Relaxed structures: Nb2MoTe6

In Nb2MoTe6, every Mo atom was replaced by Sn, W or Re. Each began in the structure of Nb2MoTe6, and the atoms and the lattice relaxed within its symmetry.

Nb2SnTe6 (C2/m), relaxed in rev-vdW-DF2 (VASP):
{"group": "C2/m", "cell": {"a": 17.3, "b": 3.615, "c": 8.702, "beta": 118.13}, "sites": [["Nb", "4i", 0.1262, 0.5, 0.2589], ["Sn", "2a", 0, 0, 0], ["Te", "4i", 0.0286, 0.5, 0.6851], ["Te", "4i", 0.1785, 0, 0.5424], ["Te", "4i", 0.1906, 0, 0.0915]]}

Nb2WTe6 (C2/m), unstable to distortion according to a learned potential, relaxed in rev-vdW-DF2 (VASP):
{"group": "C2/m", "cell": {"a": 17.53, "b": 3.619, "c": 8.077, "beta": 111.73}, "sites": [["Nb", "4i", 0.142, 0.5, 0.2729], ["Te", "4i", 0.0129, 0.5, 0.7451], ["Te", "4i", 0.169, 0, 0.0471], ["Te", "4i", 0.1778, 0, 0.5636], ["W", "2a", 0, 0, 0]]}

Nb2ReTe6 (C2/m), unstable to distortion according to a learned potential, relaxed in rev-vdW-DF2 (VASP):
{"group": "C2/m", "cell": {"a": 17.43, "b": 3.58, "c": 8.2, "beta": 112.73}, "sites": [["Nb", "4i", 0.1423, 0.5, 0.2769], ["Re", "2a", 0, 0, 0], ["Te", "4i", 0.0142, 0.5, 0.7505], ["Te", "4i", 0.1689, 0, 0.0532], ["Te", "4i", 0.1746, 0, 0.5662]]}
